Relaxed structures: Ga2AlNAs2

Biaxial strain was applied to Ga2AlNAs2 in the (0001) plane. Positive strain is tensile. Indices refer to the conventional cell of the ordered crystal (P3m1). The atoms and the rest of the lattice relaxed, so that the only stress is the imposed one.

Ga2AlNAs2 (P3m1), -1.5% biaxial strain in the (0001) plane, relaxed in PBE (Quantum ESPRESSO):
{"group": "P3m1", "cell": {"a": 3.747, "c": 9.371}, "sites": [["Al", "1b", "1/3", "2/3", 0.2917], ["As", "1a", 0, 0, 0.7693], ["As", "1c", "2/3", "1/3", 0.4021], ["Ga", "1a", 0, 0, 0.034], ["Ga", "1c", "2/3", "1/3", 0.6624], ["N", "1b", "1/3", "2/3", 0.0905]]}

Ga2AlNAs2 (P3m1), -0.75% biaxial strain in the (0001) plane, relaxed in PBE (Quantum ESPRESSO):
{"group": "P3m1", "cell": {"a": 3.776, "c": 9.336}, "sites": [["Al", "1b", "1/3", "2/3", 0.2924], ["As", "1a", 0, 0, 0.7685], ["As", "1c", "2/3", "1/3", 0.4014], ["Ga", "1a", 0, 0, 0.034], ["Ga", "1c", "2/3", "1/3", 0.6631], ["N", "1b", "1/3", "2/3", 0.0905]]}

Ga2AlNAs2 (P3m1), +0.75% biaxial strain in the (0001) plane, relaxed in PBE (Quantum ESPRESSO):
{"group": "P3m1", "cell": {"a": 3.833, "c": 9.265}, "sites": [["Al", "1b", "1/3", "2/3", 0.2939], ["As", "1a", 0, 0, 0.7668], ["As", "1c", "2/3", "1/3", 0.4002], ["Ga", "1a", 0, 0, 0.034], ["Ga", "1c", "2/3", "1/3", 0.6646], ["N", "1b", "1/3", "2/3", 0.0906]]}

Ga2AlNAs2 (P3m1), +1.5% biaxial strain in the (0001) plane, relaxed in PBE (Quantum ESPRESSO):
{"group": "P3m1", "cell": {"a": 3.861, "c": 9.23}, "sites": [["Al", "1b", "1/3", "2/3", 0.2946], ["As", "1a", 0, 0, 0.7659], ["As", "1c", "2/3", "1/3", 0.3995], ["Ga", "1a", 0, 0, 0.034], ["Ga", "1c", "2/3", "1/3", 0.6653], ["N", "1b", "1/3", "2/3", 0.0907]]}

Ga2AlNAs2 (P3m1), +1.5% biaxial strain in the (0001) plane, other dimensions held, relaxed in PBE (Quantum ESPRESSO):
{"group": "P3m1", "cell": {"a": 3.861, "c": 9.3}, "sites": [["Al", "1b", "1/3", "2/3", 0.2942], ["As", "1a", 0, 0, 0.7661], ["As", "1c", "2/3", "1/3", 0.3998], ["Ga", "1a", 0, 0, 0.0338], ["Ga", "1c", "2/3", "1/3", 0.6648], ["N", "1b", "1/3", "2/3", 0.0913]]}
